Crystal record: NbMo4WCN5 (Pm)

This crystal was modelled from NbW5CN5 (Pm; itself made from WN by substitution) by replacing 80% of the W by Mo in an ordered pattern.

r2SCAN: meta-GGA DFT (our DFT code), gave the structure
HSE06: hybrid DFT (our DFT code), relaxed for itself
PBEsol: plane-wave DFT (our DFT code), relaxed for itself

Computing times, on virtual CPUs of a shared AMD EPYC server
Method | k-points | One run
r2SCAN (our DFT code) | 7×12×4 | 2.1 min on 1 CPU
r2SCAN (VASP) | 7×12×4 | not given
PBEsol (our DFT code) | 7×12×4 | 89 s on 1 CPU
HSE06 (our DFT code) | 7×11×4 | 77 s on 6 CPUs
One run is the wall time to compute the 12-atom cell from scratch, at fixed geometry with those k-points, plus any analysis of its bands, orbitals and charges, which differs between methods.

The formation energy's elemental references include diamond-cubic C. HSE06 tends to make a metal's bands too wide and its moments too large, so a GGA is often nearer to measurement. The density of states is a broadened average over interpolated bands, and can be 20% or more from the value at the Fermi level itself.

The crystal is monoclinic (Pm). Its primitive cell in POSCAR format:
NbMo4WCN5
1.0
5.0036 0 -0.0052
0 2.891 0
-0.0089 0 8.512
C N Nb Mo W
1 5 1 4 1
Direct
0.8393 0.5 0.6628
0.8317 0.5 0.0024
0.8359 0.5 0.3367
0.3331 0 0.0026
0.3307 0 0.3335
0.3303 0 0.6631
0.4985 0.5 0.8333
0.9965 0 0.1652
0.9991 0 0.832
0.5003 0.5 0.1689
0.5049 0.5 0.4995
0.9998 0 0.5001

Formation energy (eV/atom): r2SCAN gives −0.532, HSE06 gives −0.422, PBEsol gives −0.598
Volume per atom (Å³): r2SCAN gives 10.26, HSE06 gives 10.06, PBEsol gives 10.09
Density of states within 0.4 eV of E_F (states/eV per atom): r2SCAN gives 0.42, HSE06 gives 0.34, PBEsol gives 0.42

It has no band gap in r2SCAN, and the states at the Fermi level are mainly Mo d. It has none in HSE06 either.

At 0 K, the machine-learned potential PET-MAD-S 1.6 finds no imaginary vibration in a supercell of 48 atoms. Its r2SCAN energy of mixing from NbW5CN5 and NbMo5CN5 in the Pm structure is −12 meV/atom.